Relaxed structures: CdO

One point defect at a time was put into CdO: Cd interstitial; H interstitial. The perfect cell has 36 atoms. Its lattice was held, and the atoms relaxed.

A neutral Cd interstitial in CdO (P63mc), 36-atom cell, relaxed in PBEsol (VASP):
{"group": "R3m", "cell": {"a": 10.913, "c": 17.061}, "sites": [["Cd", "3a", 0, 0, 0.0593], ["Cd", "9b", 0.0993, 0.5496, 0.84], ["Cd", "9b", 0.1064, 0.5532, 0.5014], ["Cd", "9b", 0.1082, 0.2163, 0.4925], ["Cd", "9b", 0.2062, 0.4124, 0.6537], ["Cd", "9b", 0.2188, 0.4376, 0.9962], ["Cd", "9b", 0.222, 0.111, 0.6725], ["O", "9b", 0.0998, 0.1997, 0.622], ["O", "9b", 0.1047, 0.2093, 0.9662], ["O", "9b", 0.1096, 0.5548, 0.9671], ["O", "9b", 0.2151, 0.1075, 0.1246], ["O", "9b", 0.2214, 0.4428, 0.1243], ["O", "9b", 0.2218, 0.1109, 0.8015]]}

A neutral H interstitial in CdO (P63mc), 36-atom cell, relaxed in PBEsol (VASP):
37
Lattice="5.4566 -3.1504 5.687 0 -6.3007 -5.687 5.4566 3.1504 -5.687" pbc="T T T"
O 3.706 -4.183 -9.173
O 7.206 -4.183 -9.172
O 5.46 -1.052 -9.011
O 1.854 -5.271 -6.421
O 9.055 -5.273 -6.423
O 3.664 -2.085 -6.29
O 7.25 -2.086 -6.286
O 5.456 1.02 -6.29
O 5.455 -5.254 -6.194
Cd 3.602 -4.183 -5.694
Cd 7.309 -4.185 -5.694
Cd 5.456 -1.05 -5.576
O 7.326 -4.15 -3.486
O 3.588 -4.15 -3.485
O 1.838 -1.118 -3.486
O 9.076 -1.119 -3.486
O 5.456 -1.05 -3.376
O 5.456 -7.35 -3.288
Cd 5.457 -5.123 -3.001
Cd 1.902 -5.298 -2.772
Cd 9.016 -5.297 -2.777
Cd 3.647 -2.094 -2.727
Cd 7.265 -2.094 -2.729
Cd 5.456 1.038 -2.727
Cd 5.454 -7.349 -0.854
O 5.457 -5.206 -0.736
O 3.64 -2.097 -0.508
O 7.271 -2.098 -0.509
Cd 3.641 -4.237 -0.007
Cd 7.273 -4.237 -0.008
Cd 1.786 -1.028 -0.007
Cd 9.125 -1.03 -0.008
Cd 5.456 -1.05 0.11
H 5.466 -7.356 1.38
Cd 3.528 -2.164 2.686
Cd 7.384 -2.163 2.687
Cd 5.457 -5.159 2.91
